Relaxed structures: Ba2ScNbO6

In Ba2ScNbO6, a fraction x of the Ba atoms was replaced by Sr. Every composition used one cell of 20 atoms with 4 of these sites, and the atoms and the lattice relaxed.

Ba2ScNbO6 (P4/mmm), relaxed in PBE (Quantum ESPRESSO):
{"group": "P4/mmm", "cell": {"a": 4.141, "c": 8.37}, "sites": [["Ba", "2h", 0.5, 0.5, 0.2693], ["Nb", "1a", 0, 0, 0], ["O", "2e", 0, 0.5, 0.5], ["O", "2f", 0, 0.5, 0], ["O", "2g", 0, 0, 0.2333], ["Sc", "1b", 0, 0, 0.5]]}
